GdIr4Sn6 (I-42m)

The starting structure is that of GdRu4Sn6 (I-42m), with Ru replaced by Ir.

VASP relaxed the atoms and the lattice in PBE+U, with PBE PAW potentials (Sn_d, Gd, Ir), a 520 eV cutoff, Gaussian smearing of 0.1 eV, U = 6 eV on Gd f and 4×4×3 k-points along the computed cell's own vectors. The spins are collinear and spin–orbit coupling is left out, so no moment has an orbital part. An atom's moment is the part within a sphere round it, so the atoms' moments needn't add up to the cell's. In a test, a search of spin orders like the one below ended with antiparallel spins for three in four known antiferromagnets, and with parallel ones for seven in eight ferromagnets.

Computing times, on virtual CPUs of a shared server
Method | k-points | Work | Runs | Total CPU time
PBE+U (VASP) | 4×4×3 | 1 cell of 22 atoms, relaxed | 8 | 20 h
A total includes any relaxation, mostly from another method's geometry, and further runs for band edges, spin states, other properties or references, whose cells and meshes can differ.

The PBE+U formation energy is against the pure elements, each relaxed by the same method, and has no fitted corrections. In a test on known compounds, such values lay typically 0.05 eV per atom from measured enthalpies, and over 0.18 in one case of ten. It doesn't show whether the crystal is stable against other compounds.

Property | Method and value
Net spin moment of the 22-atom cell | PBE+U gives 0.00 μB
Formation energy | PBE+U gives −0.402 eV/atom
Volume | PBE+U gives 22.04 Å³ per atom

In PBE+U the state given has antiparallel spins that cancel, and no gap or one of under 0.1 eV. Its spins started with sizes of 7 μB on Gd. The cell was doubled to hold this order. The crystal was first relaxed from a start with parallel spins, and two other patterns of signs were then tried at that geometry. The lower lay 3 meV per atom of Gd below the first state, so it was relaxed in its turn and is the one given. The first had parallel spins, with a net moment of 14.51 μB for this cell. So small a difference leaves the true order open. The relaxation kept the symmetry of the atoms and their starting spins. Any distortions of under 0.02 Å were then averaged out.

The crystal is tetragonal (I-42m). Its 22-atom cell in extended XYZ format, in Å:
22
Lattice="0 7.0426 0 -7.0426 0 0 0 0 9.7765" pbc="T T T"
Sn -3.521 0 0
Sn -1.147 1.147 7.786
Sn -5.896 1.147 1.99
Sn -4.668 2.375 6.878
Sn -5.896 5.896 7.786
Sn 0 3.521 0
Sn 0 3.521 4.888
Sn -4.668 4.668 2.898
Sn -2.375 4.668 6.878
Sn -1.147 5.896 1.99
Sn -2.375 2.375 2.898
Sn -3.521 0 4.888
Gd 0 0 4.888
Gd -3.521 3.521 0
Ir -2.205 2.205 5.638
Ir -4.838 4.838 5.638
Ir -5.726 1.316 9.027
Ir -4.838 2.205 4.139
Ir -5.726 5.726 0.749
Ir -1.316 1.316 0.749
Ir -2.205 4.838 4.139
Ir -1.316 5.726 9.027

Spin moments in μB, in the same order of atoms:
PBE+U: 0.00 0.00 0.00 0.00 0.00 0.00 0.00 0.00 0.00 0.00 0.00 0.00 6.94 −6.94 −0.02 −0.02 0.02 −0.02 0.02 0.02 −0.02 0.02